Relaxed structures: Rh2Sb

Films of Rh2Sb with (100) faces were cut to different thicknesses. Each has the bulk's composition, and bare surfaces. The in-plane lattice was held at the bulk's, and all atoms relaxed.

Rh2Sb (Pnma), relaxed in r2SCAN+D3(BJ)-ATM:
{"group": "Pnma", "cell": {"a": 5.759, "b": 4.168, "c": 7.952}, "sites": [["Rh", "4c", 0.0394, 0.25, 0.8], ["Rh", "4c", 0.1596, 0.25, 0.431], ["Sb", "4c", 0.2156, 0.25, 0.1078]]}

The (100) surface of Rh2Sb (Pnma), 5.7 Å film, relaxed in r2SCAN:
12
Lattice="4.1746 0 0 0 7.971 0 0 0 18.2433" pbc="T T F"
Sb 1.044 3.769 7.027
Sb 3.131 7.755 7.027
Rh 3.131 2.288 7.829
Rh 1.044 6.274 7.829
Rh 1.044 0.815 8.683
Rh 3.131 4.801 8.683
Rh 1.044 3.17 9.56
Rh 3.131 7.156 9.56
Rh 3.131 1.697 10.415
Rh 1.044 5.683 10.415
Sb 1.044 0.216 11.216
Sb 3.131 4.202 11.216

The (100) surface of Rh2Sb (Pnma), 5.7 Å film, relaxed in PBEsol:
12
Lattice="4.1771 0 0 0 7.9431 0 0 0 18.2433" pbc="T T F"
Sb 1.044 3.752 7.039
Sb 3.133 7.724 7.039
Rh 3.133 2.282 7.842
Rh 1.044 6.254 7.842
Rh 1.044 0.813 8.681
Rh 3.133 4.784 8.681
Rh 1.044 3.159 9.562
Rh 3.133 7.131 9.562
Rh 3.133 1.689 10.401
Rh 1.044 5.661 10.401
Sb 1.044 0.219 11.204
Sb 3.133 4.191 11.204

The (100) surface of Rh2Sb (Pnma), 5.7 Å film, relaxed in r2SCAN+D3(BJ)-ATM:
12
Lattice="4.1668 0 0 0 7.9511 0 0 0 18.2433" pbc="T T F"
Sb 1.042 3.756 7.028
Sb 3.125 7.731 7.028
Rh 3.125 2.28 7.829
Rh 1.042 6.256 7.829
Rh 1.042 0.812 8.683
Rh 3.125 4.787 8.683
Rh 1.042 3.164 9.56
Rh 3.125 7.139 9.56
Rh 3.125 1.695 10.414
Rh 1.042 5.671 10.414
Sb 1.042 0.22 11.216
Sb 3.125 4.195 11.216

The (100) surface of Rh2Sb (Pnma), 8.5 Å film, relaxed in r2SCAN:
18
Lattice="4.1746 0 0 0 7.971 0 0 0 21.0894" pbc="T T F"
Rh 1.044 5.595 6.748
Sb 3.131 7.021 7.199
Sb 1.044 3.105 7.459
Rh 1.044 0.48 7.645
Rh 3.131 4.586 8.33
Rh 3.131 1.886 8.951
Rh 1.044 6.222 9.35
Rh 1.044 3.479 10.089
Sb 1.044 0.829 10.208
Sb 3.131 4.815 10.881
Rh 3.131 7.464 11.001
Rh 3.131 2.236 11.739
Rh 1.044 5.872 12.139
Rh 1.044 0.6 12.759
Rh 3.131 4.466 13.445
Sb 3.131 7.091 13.631
Sb 1.044 3.036 13.89
Rh 3.131 1.609 14.341

The (100) surface of Rh2Sb (Pnma), 8.5 Å film, relaxed in PBEsol:
18
Lattice="4.1771 0 0 0 7.9431 0 0 0 21.0894" pbc="T T F"
Rh 1.044 5.582 6.799
Sb 3.133 7.002 7.283
Sb 1.044 3.094 7.481
Rh 1.044 0.483 7.661
Rh 3.133 4.561 8.352
Rh 3.133 1.878 8.95
Rh 1.044 6.196 9.377
Rh 1.044 3.464 10.106
Sb 1.044 0.829 10.206
Sb 3.133 4.801 10.884
Rh 3.133 7.436 10.984
Rh 3.133 2.224 11.713
Rh 1.044 5.85 12.14
Rh 1.044 0.589 12.737
Rh 3.133 4.454 13.429
Sb 3.133 7.065 13.608
Sb 1.044 3.03 13.807
Rh 3.133 1.61 14.29

The (100) surface of Rh2Sb (Pnma), 8.5 Å film, relaxed in r2SCAN+D3(BJ)-ATM:
18
Lattice="4.1668 0 0 0 7.9511 0 0 0 21.0894" pbc="T T F"
Rh 1.042 5.582 6.754
Sb 3.125 7.005 7.224
Sb 1.042 3.098 7.464
Rh 1.042 0.483 7.651
Rh 3.125 4.569 8.336
Rh 3.125 1.879 8.956
Rh 1.042 6.208 9.354
Rh 1.042 3.469 10.094
Sb 1.042 0.828 10.21
Sb 3.125 4.803 10.879
Rh 3.125 7.445 10.996
Rh 3.125 2.232 11.735
Rh 1.042 5.855 12.134
Rh 1.042 0.594 12.754
Rh 3.125 4.459 13.439
Sb 3.125 7.073 13.625
Sb 1.042 3.029 13.865
Rh 3.125 1.606 14.336

The (100) surface of Rh2Sb (Pnma), 11.4 Å film, relaxed in r2SCAN:
24
Lattice="4.1746 0 0 0 7.971 0 0 0 23.9355" pbc="T T F"
Rh 1.044 5.451 6.7
Sb 3.131 6.883 7.131
Sb 1.044 2.953 7.421
Rh 1.044 0.334 7.621
Rh 3.131 4.418 8.271
Rh 3.131 1.743 8.983
Rh 1.044 6.098 9.335
Rh 1.044 3.361 10.047
Sb 1.044 0.669 10.199
Sb 3.131 4.852 10.775
Rh 3.131 7.411 11.111
Rh 3.131 2.346 11.729
Rh 1.044 5.625 12.206
Rh 1.044 0.56 12.825
Sb 1.044 3.119 13.16
Sb 3.131 7.302 13.736
Rh 3.131 4.61 13.888
Rh 3.131 1.873 14.601
Rh 1.044 6.228 14.953
Rh 1.044 3.553 15.665
Rh 3.131 7.637 16.314
Sb 3.131 5.018 16.514
Sb 1.044 1.088 16.805
Rh 3.131 2.52 17.236

The (100) surface of Rh2Sb (Pnma), 11.4 Å film, relaxed in PBEsol:
24
Lattice="4.1771 0 0 0 7.9431 0 0 0 23.9355" pbc="T T F"
Rh 1.044 5.454 6.776
Sb 3.133 6.877 7.242
Sb 1.044 2.957 7.461
Rh 1.044 0.352 7.667
Rh 3.133 4.41 8.323
Rh 3.133 1.75 8.996
Rh 1.044 6.091 9.375
Rh 1.044 3.364 10.083
Sb 1.044 0.691 10.229
Sb 3.133 4.828 10.82
Rh 3.133 7.389 11.095
Rh 3.133 2.306 11.726
Rh 1.044 5.637 12.21
Rh 1.044 0.554 12.841
Sb 1.044 3.115 13.115
Sb 3.133 7.252 13.706
Rh 3.133 4.579 13.853
Rh 3.133 1.853 14.561
Rh 1.044 6.194 14.94
Rh 1.044 3.533 15.612
Rh 3.133 7.591 16.269
Sb 3.133 4.986 16.474
Sb 1.044 1.067 16.694
Rh 3.133 2.49 17.16

The (100) surface of Rh2Sb (Pnma), 11.4 Å film, relaxed in r2SCAN+D3(BJ)-ATM:
24
Lattice="4.1668 0 0 0 7.9511 0 0 0 23.9355" pbc="T T F"
Rh 1.042 5.441 6.715
Sb 3.125 6.87 7.164
Sb 1.042 2.949 7.435
Rh 1.042 0.341 7.637
Rh 3.125 4.408 8.288
Rh 3.125 1.74 8.99
Rh 1.042 6.089 9.346
Rh 1.042 3.357 10.061
Sb 1.042 0.674 10.211
Sb 3.125 4.837 10.789
Rh 3.125 7.392 11.106
Rh 3.125 2.331 11.73
Rh 1.042 5.62 12.205
Rh 1.042 0.559 12.83
Sb 1.042 3.114 13.147
Sb 3.125 7.277 13.724
Rh 3.125 4.594 13.875
Rh 3.125 1.862 14.589
Rh 1.042 6.211 14.945
Rh 1.042 3.543 15.647
Rh 3.125 7.61 16.299
Sb 3.125 5.002 16.501
Sb 1.042 1.081 16.772
Rh 3.125 2.51 17.221
